Computed properties of KBaBi (P63/mmc)

The starting structure is a calculated one from the Open Quantum Materials Database.

How was it computed?
r2SCAN: meta-GGA DFT (our DFT code), gave the structure
G0W0@r2SCAN: many-body GW (VASP), at the r2SCAN geometry
PBEsol: plane-wave DFT (our DFT code), relaxed for itself
r2SCAN+SOC: meta-GGA DFT (our DFT code), relaxed for itself

Computing times, on virtual CPUs of a shared Intel Xeon server
Method | k-points | One run
r2SCAN (our DFT code) | 5×5×4 | 64 s on 1 CPU
r2SCAN (GPAW) | 5×5×4 | not given
PBEsol (our DFT code) | 5×5×4 | 44 s on 1 CPU
r2SCAN+SOC (our DFT code) | 5×5×4 | 49 s on 2 CPUs
HSE06 (VASP) | 3×3×2 | not given
HSE12s (VASP) | 3×3×2 | not given
G0W0@r2SCAN (VASP) | 4×4×3 | not given
One run is the wall time to compute the 6-atom cell from scratch, at fixed geometry with those k-points, plus any analysis of its bands, orbitals and charges, which differs between methods.

The G0W0@r2SCAN gap is rough, as its basis and k-mesh aren't fully converged.

What does the calculation predict?
Property | Method and value
Band gap (eV) | r2SCAN gives 0.36, G0W0@r2SCAN gives 0.46, PBEsol gives 0.00, r2SCAN+SOC gives 0.23
Formation energy (eV/atom) | r2SCAN gives −0.931, PBEsol gives −0.760, r2SCAN+SOC gives −0.914
Volume per atom (Å³) | r2SCAN gives 40.97, PBEsol gives 39.26, r2SCAN+SOC gives 40.94
Bulk modulus (GPa) | PBEsol gives 22
Harmonic-mean electron mass (m_e) | r2SCAN gives 0.130
Harmonic-mean hole mass (m_e) | r2SCAN gives 0.13
Shear modulus (GPa) | PBEsol gives 13
Debye temperature from elasticity (K) | PBEsol gives 151
Highest TO phonon at Γ (cm⁻¹) | PBEsol gives 131

In r2SCAN the gap is direct; the valence edge is mainly Bi p; the conduction edge is mainly K s and Bi s.

What is known of its stability?
At 0 K, PBEsol finds no imaginary vibration at the zone centre.

Where are the atoms?
The crystal is hexagonal (P63/mmc). Its primitive cell in fractional coordinates:
a, b, c = 6.126, 6.126, 7.564 Å; α, β, γ = 90°, 90°, 120°
K 0 0 0
K 0 0 0.5
Ba 0.3333 0.6667 0.25
Ba 0.6667 0.3333 0.75
Bi 0.3333 0.6667 0.75
Bi 0.6667 0.3333 0.25